Tetragonal Sr2RhFeSn2 from first principles

This crystal was built from Sr2RhCoSi2 (P-4m2) by replacing Co by Fe, then replacing Si by Sn.

We optimised the atoms and lattice with plane-wave PBEsol in VASP, keeping the symmetry. We then ran r2SCAN (GPAW) on the result. For comparison we relaxed it with the machine-learned potential SevenNet-0.

Computing times, on virtual CPUs of a shared Intel Xeon server
Method | k-points | One run
PBEsol (VASP) | 9×9×4 | not given
r2SCAN (GPAW) | 9×9×4 | 3.5 min on 8 CPUs
SevenNet-0 | n/a | under 1 s on 1 CPU
PBEsol+DMFT (w2dynamics) | 8×8×6 | not given
One run is the wall time to compute the 6-atom cell from scratch, at fixed geometry with those k-points, plus any analysis of its bands, orbitals and charges, which differs between methods. DMFT's k-points and times are for primitive cells, which can have fewer atoms, and one run covers its bands and all the iterations of its loop.

The cell's proportions changed by 30% as it relaxed. The density of states is a broadened average over interpolated bands, and can be 20% or more from the value at the Fermi level itself. Bulk Sr2RhFeSn2 was computed with parallel spins. At its relaxed geometry under PBEsol, one antiparallel start ends about 115 meV per magnetic atom lower, so the moment, gap and stability given are not the ground state's.

The crystal is tetragonal (P-4m2). Its primitive cell in JSON:
{"lattice_angstrom": [[-4.5794, 0.0, 0.0], [0.0, -4.5794, 0.0], [0.0, 0.0, 7.2405]], "species": ["Sn", "Sn", "Fe", "Sr", "Sr", "Rh"], "fractional": [[0.0, 0.5, 0.8168], [0.5, 0.0, 0.1832], [0.0, 0.0, 0.0], [0.0, 0.5, 0.3135], [0.5, 0.0, 0.6865], [0.5, 0.5, 0.0]]}

Formation energy (eV/atom): PBEsol gives −0.386, SevenNet-0 gives −0.402
Spin moment per atom (μB): PBEsol gives 0.36, r2SCAN gives 0.48
Volume per atom (Å³): PBEsol gives 25.31, SevenNet-0 gives 25.95
Density of states at E_F (states/eV per atom): PBEsol gives 1.08, r2SCAN gives 0.61

It has no band gap in PBEsol. All-electron PBEsol in the program Elk has no result, as it failed a test of convergence. Dynamical mean-field theory (PBEsol+DMFT in w2dynamics; U = 6.6 eV and J = 0.82 eV on Fe d; U = 4.5 eV and J = 0.67 eV on Rh d) describes the paramagnet at 600 K. Such results depend on U and J. The paramagnet is a metal whose quasiparticles are damped, so its mass enhancement is rough. It has a mass enhancement of 2.5 and unscreened d moments of up to 1.8 μB.

At 0 K, SevenNet-0 finds it unstable, with imaginary vibration at the zone centre (down to 42i cm⁻¹).